Relaxed structures: C3H6N10Te3

In C3H6N10Te3 at 2 GPa, every Te atom was replaced by S or Se. Each began in the structure of C3H6N10Te3, and the atoms and the lattice relaxed at 2 GPa within its symmetry.

C3H6N10Se3 (P1), at 2 GPa, relaxed in r2SCAN+D3(BJ):
22
Lattice="3.9115 -0.3431 0.1517 0.6217 7.2935 -0.5783 1.9184 0.8609 8.3006" pbc="T T T"
Se 2.68 6.897 0.088
Se 1.312 5.111 0.295
H 4.278 2.28 0.989
Se 1.463 2.875 1.785
N 4.235 5.678 1.929
H 3.824 0.452 2.594
N 3.597 4.851 2.621
N 4.381 1.109 3.149
H 1.116 0.862 3.536
C 2.844 5.319 3.644
H 3.793 1.692 3.744
N 2.298 6.531 3.876
N 2.405 4.472 4.606
N 2.718 3.174 4.827
N 5.407 6.119 5.101
C 5.492 4.869 5.56
H 2.994 0.872 5.873
C 2.149 2.735 5.946
N 2.381 1.504 6.365
N 4.918 4.332 6.646
N 5.198 3.111 6.936
H 1.822 1.128 7.124

C3H6N10Se3 (P1), at 2 GPa, relaxed in rVV10:
22
Lattice="3.9212 -0.3434 0.164 0.6212 7.2882 -0.5962 1.9431 0.848 8.4309" pbc="T T T"
Se 2.708 6.915 0.081
Se 1.292 5.095 0.194
H 4.265 2.262 0.977
Se 1.492 2.917 1.722
N 4.198 5.709 1.942
H 3.806 0.462 2.732
N 3.599 4.872 2.668
N 4.392 1.13 3.255
H 1.125 0.892 3.641
C 2.84 5.316 3.71
H 3.829 1.765 3.838
N 2.268 6.527 3.943
N 2.417 4.451 4.68
N 2.759 3.144 4.905
N 5.381 6.097 5.195
C 5.496 4.838 5.657
H 3.065 0.815 5.949
C 2.201 2.693 6.04
N 2.467 1.457 6.466
N 4.943 4.291 6.761
N 5.253 3.062 7.059
H 1.886 1.068 7.216
